Relaxed structures: MgZn3O4

Films of MgZn3O4 with (11-20) faces were cut to different thicknesses. Each has the bulk's composition, and bare surfaces. Indices refer to the conventional cell of the ordered crystal (R-3m). On the cubic axes of the simpler crystal in which Mg and Zn aren't told apart, (11-20) is of the type {110}. The in-plane lattice was held at the bulk's, and all atoms relaxed.

The (11-20) surface of MgZn3O4 (R-3m), 4.6 Å film, relaxed in PBE:
24
Lattice="10.0947 0 0 -0.9223 5.2037 0 0 0 16.0512" pbc="T T F"
Zn 5.047 0 6.583
O 8.687 0.598 6.554
Zn 2.288 1.199 6.569
O 6.048 2.164 6.564
Mg -0.461 2.602 6.601
O 3.124 3.04 6.564
Zn 6.885 4.005 6.569
O 0.485 4.606 6.554
Mg 0 0 8.026
O 3.75 0.558 8.026
Zn 7.348 1.384 8.026
O 0.791 1.907 8.026
Zn 4.586 2.602 8.026
O 8.381 3.296 8.026
Zn 1.824 3.819 8.026
O 5.422 4.646 8.026
Zn 5.047 0 9.468
O 8.687 0.598 9.497
Zn 2.288 1.199 9.482
O 6.048 2.164 9.487
Mg -0.461 2.602 9.451
O 3.124 3.04 9.487
Zn 6.885 4.005 9.482
O 0.485 4.606 9.497

The (11-20) surface of MgZn3O4 (R-3m), 6.1 Å film, relaxed in PBE:
32
Lattice="10.0947 0 0 -0.9223 5.2037 0 0 0 17.5768" pbc="T T F"
O 5.994 2.016 6.537
O 3.178 3.188 6.537
O 8.738 0.629 6.557
Mg -0.461 2.602 6.625
O 0.434 4.575 6.557
Zn 5.047 0 6.66
Zn 2.269 1.235 6.669
Zn 6.903 3.969 6.669
Zn 7.351 1.331 7.837
Zn 4.586 2.602 7.847
Zn 1.821 3.872 7.837
Mg 0 0 7.941
O 3.681 0.622 7.981
O 0.85 1.936 7.974
O 8.322 3.268 7.974
O 5.491 4.582 7.981
O 8.783 0.666 9.603
O 5.952 1.98 9.596
Mg -0.461 2.602 9.636
O 3.22 3.224 9.596
O 0.389 4.538 9.603
Zn 5.047 0 9.729
Zn 2.283 1.27 9.74
Zn 6.89 3.933 9.74
Zn 7.364 1.367 10.908
Zn 4.586 2.602 10.917
Zn 1.808 3.837 10.908
Mg 0 0 10.952
O 3.639 0.586 11.04
O 0.895 1.973 11.02
O 8.277 3.231 11.02
O 5.533 4.618 11.04

The (11-20) surface of MgZn3O4 (R-3m), 7.6 Å film, relaxed in PBE:
40
Lattice="10.0947 0 0 -0.9223 5.2037 0 0 0 19.1024" pbc="T T F"
Zn 5.047 0 6.622
O 8.708 0.604 6.56
Zn 2.282 1.238 6.618
O 6.017 2.06 6.557
Mg -0.461 2.602 6.619
O 3.156 3.144 6.557
Zn 6.891 3.966 6.618
O 0.464 4.6 6.56
Zn 7.351 1.334 7.934
Zn 4.586 2.602 7.93
Zn 1.821 3.869 7.934
Mg 0 0 7.97
O 3.712 0.615 8
O 0.83 1.924 7.997
O 8.343 3.279 7.997
O 5.461 4.588 8
Zn 5.047 0 9.551
O 8.742 0.623 9.551
Zn 2.267 1.285 9.551
O 6.006 2.019 9.551
Mg -0.461 2.602 9.551
O 3.166 3.185 9.551
Zn 6.905 3.919 9.551
O 0.43 4.581 9.551
Mg 0 0 11.133
O 3.712 0.615 11.102
O 0.83 1.924 11.106
O 8.343 3.279 11.106
O 5.461 4.588 11.102
Zn 7.351 1.334 11.168
Zn 4.586 2.602 11.173
Zn 1.821 3.869 11.168
Zn 5.047 0 12.481
O 8.708 0.604 12.542
Zn 2.282 1.238 12.484
O 6.017 2.06 12.546
Mg -0.461 2.602 12.484
O 3.156 3.144 12.546
Zn 6.891 3.966 12.484
O 0.464 4.6 12.542
